Relaxed structures from a DFT study of Ba on Si's site in Si3N4 (P63/m)

They can include metastable forms and reference structures, such as a clean host or a free molecule. Learned potentials proposed many of the starting structures, and made any amorphous part.

A periodic cell (BaN96Si71, charge -1, atomic moments summing to 0.7 μB), relaxed in r2SCAN:
168
Lattice="0 13.1731 0 11.4083 6.5866 0 -3.8028 6.5866 -11.6244" pbc="T T T"
N -2.12 8.753 -10.898
N 3.75 10.944 -10.894
N 1.02 11.001 -10.896
Si -2.151 11.596 -10.897
Si 5.291 11.638 -10.896
Si 2.4 12.028 -10.896
N -2.341 13.365 -10.897
N 5.002 13.374 -10.896
Ba 7.562 13.573 -10.905
N 1.302 15.09 -10.897
Si -0.243 15.834 -10.9
N 0.034 17.54 -10.899
N -2.75 17.579 -10.897
N 4.777 17.59 -10.902
N 7.636 17.788 -10.884
Si 1.618 18.238 -10.899
Si -1.286 18.599 -10.896
Si 6.166 18.599 -10.903
N 1.413 19.961 -10.897
N 5.206 21.76 -10.898
Si 3.605 22.401 -10.896
N -1.389 6.412 -9.457
Si -1.475 8.218 -9.457
N 6.233 11.247 -9.465
N 7.601 21.941 -9.451
N 0.122 8.808 -9.363
Si 0.25 10.519 -9.422
N -1.325 11.22 -9.416
N 2.359 12.96 -9.434
Si -2.422 14.307 -9.443
Si 5.062 14.369 -9.387
Si 2.142 14.679 -9.441
N -1.049 15.367 -9.439
N 3.693 15.388 -9.442
Si 4.003 17.077 -9.441
N 2.419 17.799 -9.438
N 6.137 19.557 -9.443
Si 1.432 20.899 -9.431
Si 6.005 21.269 -9.439
N 2.841 21.885 -9.442
Si 7.816 23.646 -9.446
N 6.435 15.28 -9.301
Si -1.385 5.452 -7.999
N -2.407 8.571 -8.015
Si 3.601 9.248 -7.987
N 1.036 11.008 -7.961
N 3.794 10.958 -8.002
N 8.608 11.019 -8.005
Si -2.226 11.632 -7.993
Si 5.368 11.657 -7.985
Si 2.429 12.024 -7.974
N 5.078 13.343 -7.957
N -2.402 13.371 -7.988
N 1.334 15.131 -7.979
Si 7.354 15.815 -8.047
Si -0.235 15.855 -7.984
N -0.014 17.57 -7.998
N 4.794 17.601 -7.988
N 7.593 17.551 -7.988
Si 1.585 18.235 -7.986
Si 6.218 18.589 -7.999
N 1.419 19.955 -7.979
N 5.193 21.748 -7.983
Si -1.606 8.118 -6.551
N -1.42 6.387 -6.543
Si 1.372 7.741 -6.534
N -0.004 8.784 -6.519
N 2.784 8.751 -6.541
Si 0.207 10.501 -6.527
Si 7.807 10.505 -6.542
N -1.377 11.205 -6.531
N 6.223 11.209 -6.544
N 2.384 12.973 -6.525
Si 5.189 14.333 -6.539
Si 2.208 14.698 -6.534
N 6.608 15.323 -6.512
N -1.036 15.36 -6.538
N 3.799 15.372 -6.542
Si 4.004 17.085 -6.542
N 2.411 17.776 -6.535
N 6.193 19.553 -6.545
Si 8.981 20.913 -6.538
Si 6.016 21.275 -6.535
N 7.603 21.962 -6.544
N -0.012 4.391 -5.094
Si 1.581 5.06 -5.082
Si -1.388 5.435 -5.088
N 1.403 6.789 -5.083
N 5.17 8.557 -5.088
Si 3.586 9.262 -5.091
N 1.011 11.002 -5.07
N 3.79 10.98 -5.09
N 8.61 11.01 -5.093
Si 5.382 11.659 -5.089
Si 2.41 12.027 -5.076
N 5.201 13.378 -5.08
N 1.375 15.149 -5.085
N 8.989 15.15 -5.081
Si -0.215 15.842 -5.08
Si 7.397 15.84 -5.084
N 4.813 17.59 -5.093
N 7.599 17.562 -5.069
Si 9.187 18.244 -5.086
Si 6.219 18.604 -5.092
N 9.005 19.967 -5.093
N -1.005 15.328 -3.653
N 2.421 4.616 -3.633
N 6.187 6.385 -3.644
Si 1.373 7.736 -3.632
Si 6.008 8.107 -3.635
N 0.002 8.786 -3.621
N 2.765 8.771 -3.643
N 7.598 8.786 -3.639
Si 0.201 10.504 -3.625
Si 7.805 10.5 -3.639
N 6.211 11.188 -3.642
N 2.38 12.975 -3.624
N 9.997 12.966 -3.633
Si 5.178 14.331 -3.635
Si 2.196 14.707 -3.617
Si 9.822 14.69 -3.637
N 6.591 15.338 -3.623
N 3.798 15.372 -3.645
Si 4.008 17.089 -3.641
N 10.029 17.798 -3.626
Si 8.989 20.918 -3.632
N -0.015 4.379 -2.173
Si 1.575 5.046 -2.173
Si 6.233 5.437 -2.194
N 1.398 6.783 -2.182
N 5.133 8.542 -2.194
Si 3.566 9.269 -2.191
N 1.003 11.016 -2.163
N 3.785 10.984 -2.179
N 8.593 11.014 -2.192
Si 5.386 11.648 -2.188
Si 2.415 12.04 -2.168
Si 10.016 12.003 -2.178
N 5.221 13.368 -2.19
N 1.392 15.158 -2.151
N 8.998 15.166 -2.189
Si 7.405 15.835 -2.182
N 7.598 17.546 -2.161
N 4.837 17.598 -2.207
Si 9.173 18.245 -2.186
N 8.884 19.932 -2.211
Si -0.255 2.643 -2.12
N 10.227 8.705 -0.866
N 2.476 4.631 -0.751
Si 8.86 7.783 -0.78
N 3.928 15.396 -0.806
Si 4.053 3.933 -0.747
N 6.161 6.374 -0.734
Si 1.38 7.719 -0.727
Si 5.941 8.092 -0.73
N -0.005 8.767 -0.719
N 2.752 8.782 -0.737
N 7.491 8.801 -0.735
Si 0.209 10.472 -0.722
Si 7.803 10.49 -0.736
N 6.219 11.212 -0.737
N 2.417 12.999 -0.71
N 9.933 12.972 -0.737
Si 5.236 14.311 -0.74
Si 9.806 14.683 -0.734
Si 2.332 14.805 -0.714
N 6.645 15.298 -0.724
N 10.035 17.831 -0.703

A periodic cell (BaN96Si71, charge +3, atomic moments summing to 0.7 μB), relaxed in r2SCAN:
168
Lattice="0 13.1731 0 11.4083 6.5866 0 -3.8028 6.5866 -11.6244" pbc="T T T"
N -1.84 10.295 -11.295
N -2.089 8.922 -11.058
N 3.769 10.938 -10.896
N 0.821 11.153 -10.903
Si 5.379 11.659 -10.893
Si 2.432 12.066 -10.894
N -2.175 13.27 -10.897
N 5.183 13.365 -10.894
N 1.354 15.134 -10.9
Si -0.219 15.854 -10.901
Ba 7.163 17.187 -10.854
N -2.794 17.588 -10.897
N -0.047 17.574 -10.9
N 4.546 17.855 -10.908
Si 1.548 18.203 -10.906
Si -1.411 18.619 -10.908
Si 5.227 19.434 -10.902
N 1.469 19.937 -10.9
N 5.105 21.431 -10.901
Si 3.564 22.405 -10.892
Si -1.21 11.841 -10.768
N -1.467 6.456 -9.495
N 6.205 11.134 -9.46
N 3.794 15.385 -9.482
N 7.647 21.933 -9.49
Si 7.82 23.676 -9.452
Si -1.533 8.181 -9.438
N 2.799 8.75 -9.436
N 0.075 8.782 -9.431
N 2.377 12.967 -9.43
Si -2.37 14.304 -9.421
Si 5.203 14.337 -9.432
Si 2.202 14.706 -9.448
N -1.01 15.345 -9.446
Si 3.916 17.094 -9.422
N 2.337 17.755 -9.43
N 6.085 19.591 -9.427
Si 1.422 20.872 -9.437
Si 0.337 10.453 -9.276
N 6.542 15.322 -9.317
Si 6.071 21.328 -9.345
N -1.1 11.388 -9.155
N 7.622 17.575 -8.079
Si -1.422 5.47 -8.011
N -2.378 8.631 -8.008
Si 3.592 9.279 -7.965
N 3.831 10.975 -8.003
N 8.603 11.018 -8.009
Si 5.409 11.649 -7.991
Si 2.487 12.035 -7.954
N -2.445 13.399 -7.963
N 5.172 13.352 -7.989
N 1.37 15.159 -8
Si 7.385 15.812 -7.974
Si -0.217 15.864 -7.991
N -0.052 17.59 -8.003
N 4.793 17.607 -8.019
Si 1.543 18.231 -7.981
Si 6.202 18.602 -7.985
N 1.407 19.957 -7.985
N 5.191 21.775 -7.963
N 1.172 10.918 -7.883
Si -2.191 11.694 -7.889
N -1.427 6.4 -6.552
Si 5.202 14.324 -6.551
Si 2.223 14.705 -6.557
N -1.022 15.357 -6.55
N 3.819 15.372 -6.564
Si 4.006 17.085 -6.556
N 2.413 17.776 -6.559
N 6.201 19.56 -6.551
Si 1.393 7.739 -6.532
Si -1.577 8.126 -6.541
N 2.804 8.737 -6.532
N 0.016 8.785 -6.528
Si 0.239 10.498 -6.476
Si 7.814 10.513 -6.54
N -1.351 11.211 -6.471
N 6.237 11.205 -6.546
N 2.405 12.982 -6.522
N 6.612 15.343 -6.502
Si 8.981 20.936 -6.511
Si 6.02 21.29 -6.51
N 7.604 21.972 -6.539
N -0.003 4.395 -5.076
Si 1.588 5.061 -5.116
Si -1.385 5.434 -5.101
N 1.41 6.782 -5.088
N 5.182 8.558 -5.074
Si 3.598 9.255 -5.08
N 3.801 10.972 -5.097
N 8.623 11.007 -5.091
Si 5.392 11.65 -5.104
Si 2.43 12.019 -5.077
N 5.218 13.373 -5.097
N 1.386 15.16 -5.118
N 9 15.155 -5.089
Si -0.205 15.845 -5.105
Si 7.412 15.851 -5.074
N 4.824 17.601 -5.119
N 7.613 17.57 -5.091
Si 6.233 18.612 -5.096
N 9.009 19.97 -5.075
N 1.037 10.989 -5.038
Si 9.205 18.251 -5.042
N 2.429 4.596 -3.672
Si 7.803 10.491 -3.654
N 6.212 11.169 -3.657
Si 5.205 14.316 -3.655
Si 2.227 14.699 -3.691
Si 9.832 14.688 -3.658
N -1.003 15.334 -3.671
N 3.825 15.366 -3.658
Si 4.028 17.08 -3.684
N 6.206 6.393 -3.649
Si 1.402 7.723 -3.636
Si 6.024 8.115 -3.63
N 2.792 8.741 -3.63
N 0.018 8.759 -3.604
N 7.616 8.781 -3.621
Si 0.211 10.485 -3.611
N 2.391 12.975 -3.631
N 10.005 12.958 -3.629
N 6.601 15.343 -3.626
N 10.04 17.776 -3.606
Si 8.995 20.908 -3.617
Si 1.544 5.018 -2.27
Si -0.232 2.597 -2.191
Si 6.275 5.463 -2.206
N 1.447 6.739 -2.168
N 5.18 8.557 -2.179
Si 3.595 9.253 -2.189
N 1.002 10.988 -2.158
N 3.764 10.971 -2.197
N 8.572 11.016 -2.179
Si 5.357 11.618 -2.227
Si 2.393 12.008 -2.198
Si 9.975 12.001 -2.193
N 5.252 13.341 -2.214
N 1.42 15.184 -2.237
N 9 15.186 -2.21
Si 7.405 15.863 -2.199
N 4.884 17.589 -2.241
N 7.613 17.561 -2.167
Si 9.202 18.23 -2.167
N 8.968 19.933 -2.179
N -0.027 4.369 -2.08
N 2.534 4.4 -0.873
Si 2.301 14.66 -0.871
Si 4.205 3.768 -0.842
N 10.344 8.73 -0.837
Si 7.716 10.503 -0.767
N 6.135 11.16 -0.759
N 9.883 12.999 -0.756
Si 5.264 14.239 -0.758
Si 9.879 14.736 -0.827
N 3.914 15.284 -0.811
N 6.193 6.385 -0.731
Si 1.447 7.696 -0.731
Si 9.007 7.745 -0.733
Si 6.01 8.12 -0.725
N 0.052 8.74 -0.686
N 2.797 8.75 -0.732
N 7.6 8.796 -0.693
Si 0.218 10.489 -0.712
N 2.354 12.972 -0.736
N 6.599 15.346 -0.732
N 10.005 17.707 -0.703

A periodic cell (BaN48Si35, charge -1, net moment 1 μB), relaxed in HSE06:
84
Lattice="3.8028 -6.5866 5.8122 -7.6055 0 5.8122 -3.8028 -6.5866 -5.8122" pbc="T T T"
Ba -3.828 -6.15 -5.113
N -2.807 -8.704 -2.197
N -6.312 -6.406 -2.154
N -2.377 -4.546 -2.212
N -1.19 -11.023 -0.867
Si -3.591 -9.239 -0.735
N -5.172 -8.513 -0.739
N -8.986 -6.73 -0.702
N -1.471 -6.743 -0.744
Si -6.16 -5.42 -0.742
Si -1.601 -5.024 -0.746
N -4.735 -4.464 -0.709
N -1.358 -1.901 -0.701
N -7.562 -8.779 0.715
N -2.815 -8.722 0.719
N 0.036 -8.503 0.744
Si -5.981 -8.078 0.725
Si -8.88 -7.716 0.734
Si -1.441 -7.692 0.717
N -6.193 -6.359 0.734
N -2.386 -4.545 0.729
Si -3.995 -3.924 0.722
N -3.85 -2.203 0.734
Si -2.306 -1.518 0.723
Si -2.537 -11.959 2.235
Si -5.461 -11.623 2.204
N -3.898 -10.929 2.174
Si -3.591 -9.238 2.179
N -5.176 -8.522 2.182
N -1.46 -6.751 2.179
N -8.989 -6.732 2.171
Si -6.169 -5.423 2.193
Si 1.398 -5.424 2.182
Si -1.589 -5.037 2.182
Si -9.066 -4.931 2.162
N -4.769 -4.426 2.178
N 0.009 -4.373 2.179
Si 0.222 -2.671 2.18
Si -7.347 -2.619 2.201
N -1.366 -1.908 2.152
N -1.155 -11.062 2.326
N -7.472 -4.329 2.267
Si -0.231 -10.519 3.57
N -7.62 -8.758 3.639
N -0.008 -8.789 3.642
N -2.778 -8.704 3.614
Si -6.021 -8.105 3.639
Si 1.567 -8.102 3.625
Si -8.987 -7.704 3.629
Si -1.362 -7.72 3.618
N -6.189 -6.375 3.64
N 1.283 -6.403 3.602
N -2.436 -4.581 3.629
Si -4.015 -3.891 3.629
N -3.81 -2.183 3.622
Si -2.226 -1.502 3.633
N -6.239 -11.17 3.679
Si -7.871 -10.493 3.698
N -6.568 -2.114 3.67
Si -5.16 -1.1 3.653
N -3.671 -10.916 5.013
Si 1.259 -5.375 5.029
Si -5.265 -11.515 5.106
Si -3.544 -9.209 5.07
N -5.132 -8.531 5.063
N -1.428 -6.768 5.079
Si -6.216 -5.425 5.087
Si -1.644 -5.05 5.091
N -7.596 -4.375 5.107
N -4.833 -4.376 5.074
N -0.096 -4.341 5.076
Si -7.379 -2.672 5.093
N -5.921 -10.983 6.543
N -2.777 -8.713 6.544
Si -5.939 -8.129 6.54
Si -1.387 -7.697 6.541
N -6.146 -6.37 6.534
N 1.217 -6.364 6.538
N -2.476 -4.633 6.542
Si -4.03 -3.905 6.541
N -6.544 -2.146 6.544
N -5.122 -8.509 8.025
N -1.436 -6.761 8.004
N -4.822 -4.389 7.977

A periodic cell (BaN48Si35, charge -2), relaxed in HSE06:
84
Lattice="3.8028 -6.5866 5.8122 -7.6055 0 5.8122 -3.8028 -6.5866 -5.8122" pbc="T T T"
Ba -3.832 -6.141 -5.112
N -2.809 -8.706 -2.192
N -2.372 -4.555 -2.208
N -6.331 -6.413 -2.144
N -1.201 -11.056 -0.888
Si -3.585 -9.229 -0.719
N -5.177 -8.514 -0.737
N -1.463 -6.752 -0.737
N -8.982 -6.746 -0.71
Si -6.16 -5.417 -0.74
Si -1.595 -5.044 -0.742
N -4.727 -4.476 -0.708
N -1.366 -1.897 -0.708
N -7.561 -8.778 0.707
N -2.821 -8.702 0.722
N 0.01 -8.645 0.738
Si -5.982 -8.076 0.731
Si -1.334 -7.754 0.725
Si -8.882 -7.72 0.735
N -6.195 -6.357 0.738
N -2.38 -4.544 0.73
Si -3.989 -3.929 0.72
N -3.851 -2.206 0.737
Si -2.307 -1.518 0.719
Si -2.547 -11.969 2.238
Si -5.46 -11.623 2.205
N -3.899 -10.925 2.173
Si -3.589 -9.226 2.17
N -5.182 -8.521 2.188
N -1.467 -6.755 2.183
N -8.986 -6.749 2.179
Si -6.169 -5.419 2.198
Si 1.405 -5.422 2.169
Si -1.583 -5.054 2.181
Si -9.059 -4.952 2.168
N -4.763 -4.432 2.176
N 0.009 -4.369 2.182
Si 0.221 -2.671 2.183
Si -7.377 -2.611 2.194
N -1.367 -1.902 2.152
N -1.157 -11.103 2.348
N -7.471 -4.327 2.273
Si -0.224 -10.525 3.565
N -7.62 -8.761 3.619
N -2.789 -8.702 3.618
Si 1.553 -8.109 3.606
Si -8.983 -7.709 3.645
Si -1.368 -7.722 3.609
N -6.181 -6.37 3.642
N 1.269 -6.409 3.589
N -2.433 -4.579 3.629
Si -4.01 -3.891 3.624
N -3.81 -2.185 3.61
Si -2.228 -1.504 3.635
Si -5.165 -1.11 3.647
N -6.238 -11.182 3.681
Si -7.868 -10.488 3.708
N -0.019 -8.798 3.668
Si -6.026 -8.105 3.654
N -6.582 -2.108 3.664
N -3.666 -10.912 5.006
Si 1.243 -5.386 5.016
Si -5.253 -11.531 5.104
Si -3.572 -9.198 5.073
N -5.152 -8.526 5.078
N -1.435 -6.771 5.08
Si -6.207 -5.418 5.095
Si -1.644 -5.052 5.09
N -7.596 -4.372 5.104
N -4.83 -4.357 5.066
N -0.1 -4.336 5.078
Si -7.388 -2.671 5.089
N -5.89 -11.046 6.543
N -2.786 -8.714 6.544
Si -6.068 -8.126 6.54
Si -1.394 -7.704 6.539
N 1.206 -6.368 6.535
N -6.091 -6.332 6.529
N -2.478 -4.636 6.542
Si -4.031 -3.903 6.542
N -6.549 -2.146 6.542
N -5.144 -8.507 8.01
N -1.438 -6.764 8
N -4.819 -4.374 7.984

A periodic cell (BaN48Si35, charge -1, net moment 1 μB), relaxed in HSE06:
84
Lattice="3.8028 -6.5866 5.8122 -7.6055 0 5.8122 -3.8028 -6.5866 -5.8122" pbc="T T T"
Ba -3.842 -6.149 -5.112
N -2.813 -8.701 -2.191
N -6.324 -6.409 -2.151
N -2.375 -4.564 -2.21
N -1.198 -11.045 -0.864
Si -3.597 -9.24 -0.729
N -5.179 -8.516 -0.736
N -1.446 -6.755 -0.732
N -8.982 -6.743 -0.706
Si -6.156 -5.415 -0.746
Si -1.592 -5.033 -0.744
N -4.728 -4.46 -0.718
N -1.372 -1.903 -0.71
N -7.561 -8.776 0.732
N -2.831 -8.707 0.722
N 0.015 -8.658 0.736
Si -5.983 -8.07 0.729
Si -8.883 -7.719 0.735
Si -1.414 -7.717 0.72
N -6.189 -6.351 0.733
N -2.382 -4.558 0.728
Si -3.989 -3.93 0.716
N -3.853 -2.208 0.712
Si -2.309 -1.52 0.72
Si -2.548 -11.969 2.233
Si -5.466 -11.628 2.203
N -3.905 -10.93 2.171
Si -3.599 -9.239 2.178
N -5.188 -8.522 2.191
N -8.979 -6.75 2.182
N -1.439 -6.761 2.171
Si -6.165 -5.418 2.194
Si 1.41 -5.404 2.186
Si -9.054 -4.952 2.166
Si -1.579 -5.045 2.18
N -4.764 -4.424 2.174
N 0.01 -4.366 2.183
Si 0.218 -2.667 2.18
Si -7.364 -2.616 2.196
N -1.371 -1.907 2.152
N -1.164 -11.086 2.327
N -7.469 -4.327 2.275
Si -0.228 -10.538 3.552
N -0.014 -8.795 3.574
N -2.795 -8.697 3.617
Si 1.562 -8.096 3.613
Si -8.99 -7.71 3.64
Si -1.374 -7.724 3.61
N -6.18 -6.364 3.645
N 1.275 -6.402 3.596
N -2.437 -4.594 3.624
Si -4.01 -3.891 3.624
N -3.811 -2.186 3.612
Si -2.231 -1.502 3.635
Si -5.163 -1.107 3.649
N -6.238 -11.182 3.682
Si -7.865 -10.502 3.722
N -7.617 -8.758 3.715
Si -6.019 -8.092 3.651
N -6.584 -2.104 3.664
N -3.668 -10.915 5.005
Si 1.249 -5.382 5.029
Si -5.256 -11.533 5.106
Si -3.562 -9.207 5.075
N -5.151 -8.52 5.081
N -1.425 -6.777 5.073
Si -6.206 -5.405 5.092
Si -1.647 -5.058 5.09
N -7.597 -4.368 5.106
N -4.83 -4.354 5.069
N -0.103 -4.343 5.079
Si -7.386 -2.666 5.091
N -5.897 -11.039 6.546
N -2.787 -8.71 6.544
Si -5.979 -8.077 6.541
Si -1.392 -7.702 6.539
N 1.203 -6.373 6.536
N -6.105 -6.325 6.537
N -2.482 -4.642 6.54
Si -4.029 -3.9 6.544
N -6.551 -2.139 6.543
N -5.144 -8.504 8.01
N -1.434 -6.766 8.001
N -4.814 -4.362 7.992

A periodic cell (BaN48Si35, net moment 2 μB), relaxed in HSE06:
84
Lattice="3.8028 -6.5866 5.8122 -7.6055 0 5.8122 -3.8028 -6.5866 -5.8122" pbc="T T T"
Ba -3.821 -6.216 -5.192
N -2.81 -8.711 -2.201
N -6.24 -6.379 -2.193
N -2.373 -4.571 -2.208
N -1.199 -11.031 -0.84
Si -3.596 -9.243 -0.74
N -5.171 -8.507 -0.746
N -1.453 -6.764 -0.738
N -8.958 -6.743 -0.717
Si -6.156 -5.403 -0.745
Si -1.585 -5.046 -0.739
N -4.729 -4.45 -0.715
N -1.366 -1.917 -0.718
N -7.554 -8.781 0.727
N -2.825 -8.724 0.717
Si -5.984 -8.069 0.717
Si -8.872 -7.726 0.727
Si -1.419 -7.72 0.71
N -6.188 -6.348 0.718
N -2.383 -4.561 0.726
Si -3.987 -3.93 0.731
N -3.854 -2.21 0.711
Si -2.306 -1.542 0.709
N -0.002 -8.681 0.829
N -1.361 -1.913 2.135
Si -2.631 -12.006 2.18
Si -5.484 -11.627 2.196
N -3.915 -10.916 2.157
Si -3.619 -9.215 2.17
N -5.195 -8.514 2.182
N -8.986 -6.753 2.172
N -1.43 -6.768 2.163
Si -6.169 -5.418 2.189
Si 1.409 -5.416 2.172
Si -9.062 -4.959 2.153
Si -1.577 -5.046 2.177
N -4.772 -4.417 2.177
N 0.013 -4.377 2.174
Si 0.231 -2.679 2.168
Si -7.364 -2.621 2.189
N -7.479 -4.331 2.258
N -1.157 -11.154 2.385
Si -0.176 -10.502 3.62
N -0.01 -8.787 3.59
N -2.789 -8.711 3.605
Si -6.029 -8.093 3.644
Si 1.579 -8.093 3.61
Si -8.995 -7.713 3.631
Si -1.379 -7.719 3.607
N -6.183 -6.368 3.636
N 1.289 -6.4 3.593
N -2.438 -4.594 3.618
Si -4.009 -3.885 3.626
N -3.796 -2.171 3.608
Si -2.205 -1.51 3.617
Si -5.164 -1.111 3.642
N -6.245 -11.187 3.679
Si -7.873 -10.499 3.72
N -7.623 -8.761 3.71
N -6.579 -2.11 3.655
N -3.673 -10.916 4.996
Si 1.243 -5.376 5.011
Si -5.262 -11.531 5.101
Si -3.566 -9.206 5.069
N -5.165 -8.537 5.074
N -1.426 -6.779 5.067
Si -6.203 -5.417 5.084
Si -1.653 -5.06 5.083
N -7.594 -4.381 5.099
N -4.832 -4.356 5.068
N -0.107 -4.345 5.074
Si -7.375 -2.684 5.081
N -5.927 -11.044 6.539
N -2.79 -8.711 6.536
Si -5.987 -8.101 6.537
Si -1.395 -7.704 6.531
N 1.203 -6.379 6.517
N -6.119 -6.349 6.528
N -2.487 -4.645 6.534
Si -4.032 -3.903 6.543
N -6.537 -2.156 6.53
N -5.142 -8.511 8.006
N -1.407 -6.761 7.995
N -4.817 -4.37 7.992

A periodic cell (BaN48Si35, charge +2, net moment 2 μB), relaxed in HSE06:
84
Lattice="3.8028 -6.5866 5.8122 -7.6055 0 5.8122 -3.8028 -6.5866 -5.8122" pbc="T T T"
Ba -3.816 -6.172 -5.124
N -2.802 -8.747 -2.194
N -6.237 -6.384 -2.177
N -2.399 -4.55 -2.213
Si -1.481 -7.665 -2.125
N -1.188 -11.096 -0.761
N -1.615 -6.688 -0.754
Si -3.606 -9.274 -0.726
N -5.172 -8.518 -0.728
N -8.97 -6.774 -0.716
Si -6.139 -5.42 -0.73
Si -1.624 -4.987 -0.719
N -4.738 -4.439 -0.701
N -1.375 -1.902 -0.734
Si -1.425 -7.713 0.614
N -2.794 -8.765 0.722
Si -5.981 -8.067 0.733
Si -8.878 -7.757 0.732
N -6.193 -6.35 0.734
N -2.393 -4.525 0.749
N -3.855 -2.21 0.703
Si -2.307 -1.558 0.71
N -7.549 -8.784 0.819
Si -4 -3.917 0.752
N -1.358 -6.808 2.094
N -1.35 -1.902 2.138
Si -2.65 -12.025 2.194
Si -5.491 -11.642 2.18
N -3.928 -10.926 2.174
Si -3.61 -9.231 2.175
N -5.208 -8.519 2.21
N -8.973 -6.785 2.198
Si -6.166 -5.407 2.188
Si 1.414 -5.395 2.204
Si -1.569 -5.07 2.164
N -4.787 -4.407 2.194
N 0.012 -4.379 2.176
N -7.506 -4.325 2.229
Si 0.222 -2.689 2.165
Si -9.042 -5.01 2.25
N -1.175 -11.162 2.394
N -0.011 -8.799 3.505
Si -0.207 -10.493 3.633
N -2.751 -8.741 3.585
Si 1.569 -8.094 3.577
Si -1.363 -7.725 3.569
N 1.296 -6.404 3.598
N -2.444 -4.64 3.606
Si -4.002 -3.899 3.641
N -3.792 -2.183 3.628
N -6.616 -2.096 3.63
Si -2.203 -1.518 3.626
Si -5.171 -1.141 3.621
N -6.247 -11.191 3.687
Si -5.934 -8.024 3.685
N -6.203 -6.336 3.651
Si -7.877 -10.56 3.814
N -7.606 -8.705 4.244
Si -5.22 -11.605 5.025
N -3.675 -10.927 5.023
N -1.411 -6.798 5.044
Si 1.228 -5.415 5.038
Si -3.503 -9.21 5.058
N -5.051 -8.485 5.056
Si -6.218 -5.373 5.105
Si -1.659 -5.084 5.074
N -7.619 -4.362 5.086
N -0.111 -4.369 5.081
N -4.84 -4.331 5.096
Si -7.392 -2.665 5.068
N -7.566 -8.543 5.799
Si -5.972 -8.04 6.431
N -5.834 -11.051 6.54
N -2.767 -8.727 6.536
Si -1.384 -7.705 6.52
N 1.221 -6.4 6.535
N -2.498 -4.666 6.53
N -6.55 -2.145 6.526
N -6.113 -6.312 6.551
Si -4.028 -3.908 6.575
N -5.216 -8.539 7.928
Si -3.594 -9.186 7.971
N -1.405 -6.768 7.992
N -4.81 -4.312 8.062

A periodic cell (BaN48Si35, charge +4), relaxed in HSE06:
84
Lattice="3.8028 -6.5866 5.8122 -7.6055 0 5.8122 -3.8028 -6.5866 -5.8122" pbc="T T T"
N -2.894 -8.75 -2.172
Si -1.513 -7.755 -2.17
N -6.21 -6.468 -2.203
N -2.402 -4.501 -2.21
N -1.041 -11.076 -0.787
Si -3.73 -9.269 -0.751
N -1.616 -6.74 -0.759
Si -6.115 -5.567 -0.762
Si -1.568 -5.005 -0.798
N -5.313 -8.643 -0.746
N -9.059 -6.831 -0.728
N -4.828 -4.409 -0.7
N -1.432 -2.065 -0.701
N -3.133 -8.468 0.731
Si -6.083 -8.177 0.723
Si -9.04 -7.768 0.73
Si -2.461 -6.88 0.73
N -6.128 -6.448 0.734
N -2.538 -4.917 0.737
N -3.866 -2.247 0.704
Si -2.254 -1.532 0.733
Ba -0.564 -9.102 0.769
N -7.676 -8.794 0.763
Si -4.072 -3.948 0.752
Si -5.408 -11.645 2.121
N -3.815 -10.981 2.144
N 0.023 -4.43 2.141
Si -2.392 -12.032 2.175
Si -3.722 -9.275 2.193
N -5.319 -8.649 2.227
N -9.093 -6.784 2.17
N -1.575 -6.752 2.19
Si -6.186 -5.53 2.188
Si 1.419 -5.449 2.228
Si -9.172 -5.09 2.248
N -7.576 -4.461 2.188
N -4.858 -4.435 2.2
Si 0.167 -2.697 2.177
N -1.457 -2.11 2.154
N -1.075 -11.032 2.28
Si -1.558 -5.014 2.275
Si -7.318 -2.774 2.324
N -0.037 -8.78 3.526
N -6.194 -11.163 3.586
Si -0.266 -10.522 3.606
N -2.845 -8.724 3.61
Si -6.159 -8.179 3.621
Si -1.414 -7.718 3.624
N 1.306 -6.412 3.639
Si -4.038 -3.914 3.649
N -3.849 -2.222 3.593
Si -2.268 -1.587 3.599
Si -5.189 -1.188 3.627
Si -7.864 -10.595 3.669
Si 1.557 -8.102 3.678
N -6.175 -6.461 3.682
N -2.442 -4.578 3.655
N -6.52 -2.276 3.716
N -7.72 -8.803 3.778
Si -5.243 -11.763 4.851
N -3.676 -11.105 5.008
Si -3.425 -9.457 5.006
N -1.444 -6.79 5.075
Si -6.182 -5.455 5.096
Si 1.401 -5.43 5.106
Si -1.604 -5.048 5.095
N -7.585 -4.438 5.127
N -4.825 -4.427 5.083
N -0.015 -4.388 5.116
Si -7.412 -2.695 5.136
N -5.207 -8.88 5.185
N -5.839 -9.686 6.233
N -5.806 -10.926 6.333
N -3.03 -8.578 6.526
Si -1.362 -7.688 6.533
N -5.956 -6.447 6.541
N 1.333 -6.423 6.545
N -2.467 -4.63 6.519
Si -4.04 -3.924 6.541
N -6.63 -2.179 6.565
Si -4.866 -7.74 6.651
N -1.469 -6.802 7.999
N -4.811 -4.435 7.986
N -4.975 -8.449 8.165
